Relaxed structures: MoP

Superlattices of MoP and MoSi were built with (010) interfaces. Each has n planes of P and then n of Si, and n was varied. Each stands free: its atoms and lattice relaxed, so the two kinds of layer share one in-plane lattice. The two pure crystals are given unstrained, in the same structure.

Mo2SiP (Pmc21), 1 + 1 superlattice, relaxed in PBEsol:
{"group": "Pmc2_1", "cell": {"a": 3.167, "b": 6.445, "c": 5.642}, "sites": [["Mo", "2a", 0, 0.0675, 0.5071], ["Mo", "2b", 0.5, 0.4358, 0.4903], ["P", "2a", 0, 0.3076, 0.1702], ["Si", "2b", 0.5, 0.1921, 0.8323]]}

Mo2SiP (Pmc21), 1 + 1 superlattice, relaxed in HSE06:
{"group": "Pmc2_1", "cell": {"a": 3.195, "b": 6.407, "c": 5.629}, "sites": [["Mo", "2a", 0, 0.069, 0.5072], ["Mo", "2b", 0.5, 0.4347, 0.4899], ["P", "2a", 0, 0.3088, 0.1688], ["Si", "2b", 0.5, 0.1904, 0.834]]}

Mo2SiP (P21/c), 2 + 2 superlattice, relaxed in PBEsol:
{"group": "P2_1/c", "cell": {"a": 6.353, "b": 6.432, "c": 5.651, "beta": 90.09}, "sites": [["Mo", "4e", 0.1328, 0.1841, 0.9921], ["Mo", "4e", 0.383, 0.6861, 0.5086], ["P", "4e", 0.3706, 0.057, 0.6727], ["Si", "4e", 0.1222, 0.5596, 0.8318]]}

Mo2SiP (P21/c), 2 + 2 superlattice, relaxed in HSE06:
{"group": "P2_1/c", "cell": {"a": 6.405, "b": 6.395, "c": 5.639, "beta": 90.1}, "sites": [["Mo", "4e", 0.1173, 0.6846, 0.4912], ["Mo", "4e", 0.367, 0.1835, 0.008], ["P", "4e", 0.1294, 0.0582, 0.3291], ["Si", "4e", 0.3781, 0.5612, 0.1677]]}

MoSi (Pnma), relaxed in r2SCAN:
{"group": "Pnma", "cell": {"a": 5.813, "b": 3.138, "c": 6.572}, "sites": [["Mo", "4c", 0.0073, 0.25, 0.8241], ["Si", "4c", 0.1628, 0.25, 0.4443]]}

MoSi (Pnma), relaxed in PBEsol:
{"group": "Pnma", "cell": {"a": 5.796, "b": 3.105, "c": 6.56}, "sites": [["Mo", "4c", 0.0073, 0.25, 0.8235], ["Si", "4c", 0.1647, 0.25, 0.4449]]}

MoSi (Pnma), relaxed in HSE06:
{"group": "Pnma", "cell": {"a": 5.802, "b": 3.116, "c": 6.534}, "sites": [["Mo", "4c", 0.007, 0.25, 0.825], ["Si", "4c", 0.1634, 0.25, 0.444]]}
